Relaxed structures: MgAu

In MgAu, one Au atom in 16 was replaced by Cu, Zn or Pd. All runs used one cell of 32 atoms, in which the atoms and the lattice relaxed.

Cu substituting for Au in MgAu (Pm-3m), 1 in 16, relaxed in r2SCAN (VASP):
{"group": "Fm-3m", "cell": {"a": 13.032}, "sites": [["Au", "4b", 0, 0, 0.5], ["Au", "8c", 0.25, 0.25, 0.25], ["Au", "24d", 0, 0.25, 0.25], ["Au", "24e", 0, 0, 0.2457], ["Cu", "4a", 0, 0, 0], ["Mg", "32f", 0.1244, 0.1244, 0.1244], ["Mg", "32f", 0.1246, 0.1246, 0.3754]]}

Cu substituting for Au in MgAu (Pm-3m), 1 in 16, relaxed in PBE (Quantum ESPRESSO):
{"group": "Fm-3m", "cell": {"a": 13.173}, "sites": [["Au", "4b", 0, 0, 0.5], ["Au", "8c", 0.25, 0.25, 0.25], ["Au", "24d", 0, 0.25, 0.25], ["Au", "24e", 0, 0, 0.246], ["Cu", "4a", 0, 0, 0], ["Mg", "32f", 0.1243, 0.1243, 0.1243], ["Mg", "32f", 0.1246, 0.1246, 0.3754]]}

Zn substituting for Au in MgAu (Pm-3m), 1 in 16, relaxed in r2SCAN (VASP):
{"group": "Fm-3m", "cell": {"a": 13.063}, "sites": [["Au", "4b", 0, 0, 0.5], ["Au", "8c", 0.25, 0.25, 0.25], ["Au", "24d", 0, 0.25, 0.25], ["Au", "24e", 0, 0, 0.2446], ["Mg", "32f", 0.1242, 0.1242, 0.3758], ["Mg", "32f", 0.1264, 0.1264, 0.1264], ["Zn", "4a", 0, 0, 0]]}

Zn substituting for Au in MgAu (Pm-3m), 1 in 16, relaxed in PBE (Quantum ESPRESSO):
{"group": "Fm-3m", "cell": {"a": 13.205}, "sites": [["Au", "4b", 0, 0, 0.5], ["Au", "8c", 0.25, 0.25, 0.25], ["Au", "24d", 0, 0.25, 0.25], ["Au", "24e", 0, 0, 0.2449], ["Mg", "32f", 0.1243, 0.1243, 0.3757], ["Mg", "32f", 0.1265, 0.1265, 0.1265], ["Zn", "4a", 0, 0, 0]]}

Pd substituting for Au in MgAu (Pm-3m), 1 in 16, relaxed in r2SCAN (VASP):
{"group": "Fm-3m", "cell": {"a": 13.034}, "sites": [["Au", "4b", 0, 0, 0.5], ["Au", "8c", 0.25, 0.25, 0.25], ["Au", "24d", 0, 0.25, 0.25], ["Au", "24e", 0, 0, 0.2471], ["Mg", "32f", 0.1241, 0.1241, 0.1241], ["Mg", "32f", 0.1248, 0.1248, 0.3752], ["Pd", "4a", 0, 0, 0]]}

Pd substituting for Au in MgAu (Pm-3m), 1 in 16, relaxed in PBE (Quantum ESPRESSO):
{"group": "Fm-3m", "cell": {"a": 13.174}, "sites": [["Au", "4b", 0, 0, 0.5], ["Au", "8c", 0.25, 0.25, 0.25], ["Au", "24d", 0, 0.25, 0.25], ["Au", "24e", 0, 0, 0.2474], ["Mg", "32f", 0.124, 0.124, 0.124], ["Mg", "32f", 0.1248, 0.1248, 0.3752], ["Pd", "4a", 0, 0, 0]]}
